Computed properties of MnTiP2 (P-3m1)

MnTiP2 was built from MnVP2 (P-3m1; itself made from CrAs by substitution) by replacing V by Ti.

Method
PBE: plane-wave DFT (our DFT code), gave the structure
PET-OMat-S: machine-learned potential, relaxed for itself
r2SCAN: meta-GGA DFT (VASP), at the PBE geometry

Computing times, on virtual CPUs of a shared Intel Xeon (Granite Rapids) server
Method | k-points | One run
PBE (our DFT code) | 13×13×6 | 88 s on 1 CPU
r2SCAN (VASP) | 13×13×6 | not given
PET-OMat-S | n/a | under 1 s on 1 CPU
One run is the wall time to compute the 4-atom cell from scratch, at fixed geometry with those k-points, plus any analysis of its bands, orbitals and charges, which differs between methods.

The density of states is a broadened average over interpolated bands, and can be 20% or more from the value at the Fermi level itself. The formation energy's elemental references include antiferromagnetic fcc Mn and orthorhombic P. The Fermi velocity is from interpolated bands, which at times puts it 10 to 20% too low. Bulk MnTiP2 was computed with parallel spins. At its relaxed geometry under PBE, the lower of two antiparallel starts ends within 15 meV per magnetic atom, so the true order is left open.

Structure
The crystal is trigonal (P-3m1). Its primitive cell in POSCAR format:
MnTiP2
1.0
3.4032 0 0
-1.7016 2.9473 0
0 0 5.7523
P Ti Mn
2 1 1
Direct
0.3333 0.6667 0.2714
0.6667 0.3333 0.7286
0 0 0
0 0 0.5

Properties
Property | PBE | PET-OMat-S | r2SCAN
Formation energy (eV/atom) | −0.840 | −0.848 | n/a
Spin moment per atom (μB) | 0.64 | n/a | 0.84
Volume per atom (Å³) | 14.42 | 14.51 | n/a
Bulk modulus (GPa) | n/a | 125 | n/a
Density of states at E_F (states/eV per atom) | 0.71 | n/a | 0.52
Mean Fermi velocity (10⁵ m/s) | 3.0 | n/a | 4.2

It has no band gap in PBE, and the states at the Fermi level are mainly Mn d and Ti d.

Stability
At 0 K, PET-OMat-S finds no imaginary vibration in a supercell of 16 atoms.